Relaxed structures: CuSbSnS4

One point defect at a time was put into CuSbSnS4: S interstitial; Cu interstitial; H interstitial. The perfect cell has 28 atoms. Its lattice was held, and the atoms relaxed.

CuSbSnS4 (Imma), relaxed in r2SCAN:
{"group": "Imma", "cell": {"a": 7.512, "b": 7.675, "c": 10.599}, "sites": [["Cu", "4e", 0, 0.25, 0.6309], ["S", "8h", 0, 0.0061, 0.7559], ["S", "8i", 0.2418, 0.25, 0.9918], ["Sb", "4c", 0.25, 0.25, 0.25], ["Sn", "4a", 0, 0, 0]]}

CuSbSnS4 (Imma), relaxed in r2SCAN+rVV10+SOC:
{"group": "Imma", "cell": {"a": 7.47, "b": 7.653, "c": 10.545}, "sites": [["Cu", "4e", 0, 0.25, 0.6306], ["S", "8h", 0, 0.0066, 0.755], ["S", "8i", 0.2423, 0.25, 0.9914], ["Sb", "4c", 0.25, 0.25, 0.25], ["Sn", "4a", 0, 0, 0]]}

A neutral S interstitial in CuSbSnS4 (Imma), 28-atom cell, relaxed in r2SCAN:
29
Lattice="-7.5124 0 0 0 -7.6747 0 0 0 10.599" pbc="T T T"
S -5.756 -5.822 0.041
S -1.973 -1.985 0.023
Cu -3.803 -5.822 1.392
S -0.058 -7.64 2.46
S -0.058 -4.004 2.46
Sb -5.784 -1.985 2.558
S -3.863 -3.895 2.692
Sb -2.093 -1.985 2.691
S -3.863 -0.075 2.692
Cu -6.502 -5.822 3.149
S -5.538 -5.822 5.141
S -1.662 -6.847 5.215
S -1.662 -4.798 5.215
Sn -3.989 -3.812 5.424
Sn -3.989 -0.158 5.424
S -5.829 -1.985 5.459
S -2.187 -1.985 5.537
Cu -0.208 -1.985 6.838
Sb -1.948 -5.822 7.881
S -3.91 -3.871 8.021
S -3.91 -0.099 8.021
Sb -5.66 -5.822 8.103
S -0.123 -3.848 8.121
S -0.123 -0.122 8.121
Cu -3.878 -1.985 9.303
S -1.939 -5.822 10.564
Sn -0.138 -3.885 10.593
S -5.812 -1.985 10.553
Sn -0.138 -0.085 10.593

A neutral S interstitial in CuSbSnS4 (Imma), 28-atom cell, relaxed in PBEsol:
29
Lattice="-7.4332 0 0 0 -7.6357 0 0 0 10.5087" pbc="T T T"
Sn -0.163 -3.861 0.018
S -1.984 -1.975 0.018
Sn -0.163 -0.088 0.018
S -5.717 -5.793 0.08
Cu -3.813 -5.793 1.397
S -0.06 -7.551 2.507
S -0.06 -4.034 2.507
Sb -5.741 -1.975 2.55
S -3.837 -3.884 2.677
Sb -2.019 -1.975 2.703
S -3.837 -0.066 2.677
Cu -6.105 -5.793 2.887
S -5.539 -5.793 5.078
S -1.623 -6.824 5.17
S -1.623 -4.761 5.17
Sn -3.967 -3.801 5.386
S -5.805 -1.975 5.397
Sn -3.967 -0.148 5.386
S -2.115 -1.975 5.473
Cu -0.203 -1.975 6.779
Sb -1.954 -5.793 7.8
Sb -5.632 -5.793 8.011
S -3.868 -3.837 7.971
S -0.121 -3.833 8.033
S -3.868 -0.113 7.971
S -0.121 -0.116 8.033
Cu -3.849 -1.975 9.229
S -5.758 -1.975 10.448
S -1.971 -5.793 10.493

A neutral S interstitial in CuSbSnS4 (Imma), 28-atom cell, relaxed in r2SCAN+rVV10+SOC:
29
Lattice="-7.4701 0 0 0 -7.6526 0 0 0 10.5451" pbc="T T T"
S -5.733 -5.805 0.048
Sn -0.152 -3.871 0.005
S -1.978 -1.979 0.026
Sn -0.152 -0.088 0.005
Cu -3.813 -5.805 1.398
S -0.062 -7.586 2.467
S -0.062 -4.025 2.467
Sb -5.77 -1.979 2.554
S -3.848 -3.882 2.683
Sb -2.063 -1.979 2.695
S -3.848 -0.076 2.683
Cu -6.275 -5.805 3.002
S -5.526 -5.805 5.104
S -1.639 -6.83 5.18
S -1.639 -4.781 5.18
Sn -3.971 -3.808 5.402
S -5.806 -1.979 5.434
Sn -3.971 -0.151 5.402
S -2.175 -1.979 5.516
Cu -0.213 -1.979 6.804
Sb -1.943 -5.805 7.838
S -3.89 -3.856 7.989
S -3.89 -0.102 7.989
Sb -5.638 -5.805 8.054
S -0.124 -3.835 8.081
S -0.124 -0.123 8.081
Cu -3.864 -1.979 9.258
S -1.951 -5.805 10.515
S -5.786 -1.979 10.498

A neutral Cu interstitial in CuSbSnS4 (Imma), 28-atom cell, relaxed in r2SCAN:
{"group": "Pmm2", "cell": {"a": 7.512, "b": 7.675, "c": 10.599}, "sites": [["Cu", "1b", 0, 0.5, 0.3684], ["Cu", "1c", 0.5, 0, 0.863], ["Cu", "1d", 0.5, 0.5, 0.1219], ["Cu", "2e", 0.1837, 0, 0.7094], ["S", "2e", 0.2447, 0, 0.9894], ["S", "2e", 0.2629, 0, 0.5058], ["S", "2f", 0.247, 0.5, 0.0006], ["S", "2f", 0.2578, 0.5, 0.4859], ["S", "2g", 0, 0.2321, 0.7554], ["S", "2g", 0, 0.2573, 0.241], ["S", "2h", 0.5, 0.2493, 0.7394], ["S", "2h", 0.5, 0.2542, 0.2415], ["Sb", "2e", 0.2508, 0, 0.2399], ["Sb", "2f", 0.2515, 0.5, 0.7443], ["Sn", "2g", 0, 0.2569, 0.0002], ["Sn", "2h", 0.5, 0.2488, 0.4852]]}

A neutral Cu interstitial in CuSbSnS4 (Imma), 28-atom cell, relaxed in PBEsol:
{"group": "Pmm2", "cell": {"a": 7.433, "b": 7.636, "c": 10.509}, "sites": [["Cu", "1b", 0, 0.5, 0.3679], ["Cu", "1c", 0.5, 0, 0.8632], ["Cu", "1d", 0.5, 0.5, 0.122], ["Cu", "2e", 0.204, 0, 0.721], ["S", "2e", 0.2456, 0, 0.9861], ["S", "2e", 0.2582, 0, 0.5078], ["S", "2f", 0.2496, 0.5, 0], ["S", "2f", 0.256, 0.5, 0.4849], ["S", "2g", 0, 0.2268, 0.7501], ["S", "2g", 0, 0.2581, 0.2424], ["S", "2h", 0.5, 0.2478, 0.7394], ["S", "2h", 0.5, 0.2547, 0.2395], ["Sb", "2e", 0.2499, 0, 0.2415], ["Sb", "2f", 0.2475, 0.5, 0.7423], ["Sn", "2g", 0, 0.2573, 0.9983], ["Sn", "2h", 0.5, 0.2473, 0.4848]]}

A neutral Cu interstitial in CuSbSnS4 (Imma), 28-atom cell, relaxed in r2SCAN+rVV10+SOC:
{"group": "Pmm2", "cell": {"a": 7.47, "b": 7.653, "c": 10.545}, "sites": [["Cu", "1b", 0, 0.5, 0.3679], ["Cu", "1c", 0.5, 0, 0.8638], ["Cu", "1d", 0.5, 0.5, 0.1219], ["Cu", "2e", 0.1974, 0, 0.7171], ["S", "2e", 0.2446, 0, 0.9878], ["S", "2e", 0.2598, 0, 0.5066], ["S", "2f", 0.2475, 0.5, 0.0003], ["S", "2f", 0.2576, 0.5, 0.4852], ["S", "2g", 0, 0.2299, 0.7525], ["S", "2g", 0, 0.2579, 0.2408], ["S", "2h", 0.5, 0.2482, 0.7392], ["S", "2h", 0.5, 0.2545, 0.241], ["Sb", "2e", 0.2502, 0, 0.2408], ["Sb", "2f", 0.2494, 0.5, 0.7428], ["Sn", "2g", 0, 0.2573, 0.9987], ["Sn", "2h", 0.5, 0.2476, 0.4851]]}

A neutral H interstitial in CuSbSnS4 (Imma), 28-atom cell, relaxed in r2SCAN:
29
Lattice="-7.5124 0 0 0 -7.6747 0 0 0 10.599" pbc="T T T"
S -5.675 -5.756 0.011
Sn -0.064 -3.807 0.049
S -1.889 -1.919 0.012
Sn -0.065 -0.03 0.048
S -1.836 -5.756 0.106
Cu -3.759 -5.756 1.356
S -0.002 -7.616 2.598
S -0.002 -3.896 2.598
S -3.748 -7.638 2.705
S -3.748 -3.873 2.705
Sb -5.603 -1.918 2.688
Sb -1.889 -1.919 2.696
H -5.093 -5.756 3.79
Cu -0.238 -5.756 3.858
S -5.656 -5.756 5.029
S -1.972 -5.756 5.264
Sn -3.729 -3.772 5.406
Sn -3.728 -0.066 5.406
S -5.607 -1.919 5.474
S -1.89 -1.919 5.492
Cu -7.475 -1.919 6.8
Sb -1.865 -5.755 8.011
S -3.781 -3.805 8.033
S -3.781 -0.032 8.034
Sb -5.581 -5.757 8.091
S -0.007 -3.788 8.103
S -0.006 -0.05 8.103
Cu -3.811 -1.919 9.331
S -5.729 -1.919 10.596

A neutral H interstitial in CuSbSnS4 (Imma), 28-atom cell, relaxed in r2SCAN+rVV10+SOC:
29
Lattice="-7.4701 0 0 0 -7.6526 0 0 0 10.5451" pbc="T T T"
S -5.644 -5.739 0.013
S -1.882 -1.913 0.007
S -1.83 -5.739 0.117
Sn -0.064 -3.797 0.05
Sn -0.065 -0.029 0.05
Cu -3.75 -5.739 1.346
S -7.466 -7.592 2.597
S -7.467 -3.886 2.597
S -3.721 -7.609 2.689
S -3.721 -3.869 2.689
Sb -5.567 -1.913 2.674
Sb -1.871 -1.913 2.688
H -5.062 -5.741 3.762
Cu -0.23 -5.739 3.848
S -5.622 -5.739 5.006
S -1.959 -5.739 5.24
Sn -3.708 -3.763 5.377
S -5.578 -1.913 5.446
Sn -3.708 -0.064 5.377
S -1.874 -1.913 5.467
Cu -7.432 -1.913 6.766
Sb -5.561 -5.74 8.037
Sb -1.862 -5.739 7.973
S -3.765 -3.789 7.993
S -3.765 -0.038 7.993
S -0.01 -3.775 8.054
S -0.01 -0.051 8.054
Cu -3.786 -1.913 9.281
S -5.694 -1.913 10.533
